Relaxed structures: RuCoNi

The amount of Au in RuCoNi was varied, by putting it in place of one Ru atom in cells of 27 and 12 atoms. In each cell the atoms and the lattice relaxed.

RuCoNi (P3m1), spin-polarized, relaxed in r2SCAN+rVV10 (VASP) (doubtful):
{"group": "P3m1", "cell": {"a": 2.568, "c": 6.204}, "sites": [["Co", "1a", 0, 0, 0.6607], ["Ni", "1c", "2/3", "1/3", 0.3411], ["Ru", "1b", "1/3", "2/3", 0.9982]]}

Au substituting for Ru in RuCoNi (P3m1), 11.1% Au, spin-polarized, relaxed in PBE (VASP):
{"group": "R3m", "cell": {"a": 7.827, "c": 18.665}, "sites": [["Au", "3a", 0, 0, 0.0014], ["Co", "9b", 0.1046, 0.5523, 0.5533], ["Co", "9b", 0.1107, 0.2215, 0.5546], ["Co", "9b", 0.1108, 0.2217, 0.2201], ["Ni", "9b", 0.2186, 0.4372, 0.7812], ["Ni", "9b", 0.2216, 0.1108, 0.7808], ["Ni", "9b", 0.2221, 0.4442, 0.1131], ["Ru", "3a", 0, 0, 0.3309], ["Ru", "3a", 0, 0, 0.6662], ["Ru", "18c", 0.0003, 0.3398, 0.9987]]}

Au substituting for Ru in RuCoNi (P3m1), 25% Au, spin-polarized, relaxed in PBE (VASP):
{"group": "P3m1", "cell": {"a": 5.251, "c": 6.257}, "sites": [["Au", "1a", 0, 0, 0.0013], ["Co", "1b", "1/3", "2/3", 0.6632], ["Co", "3d", 0.348, 0.174, 0.6568], ["Ni", "1c", "2/3", "1/3", 0.3369], ["Ni", "3d", 0.1704, 0.3409, 0.3473], ["Ru", "3d", 0.5001, 0.0002, 0.9955]]}

Au substituting for Ru in RuCoNi (P3m1), 25% Au, spin-polarized, relaxed in r2SCAN+rVV10 (VASP):
{"group": "P3m1", "cell": {"a": 5.198, "c": 6.237}, "sites": [["Au", "1a", 0, 0, 0.0032], ["Co", "1b", "1/3", "2/3", 0.6587], ["Co", "3d", 0.3475, 0.1737, 0.6562], ["Ni", "1c", "2/3", "1/3", 0.3326], ["Ni", "3d", 0.1699, 0.3398, 0.348], ["Ru", "3d", 0.0012, 0.5006, 0.9976]]}
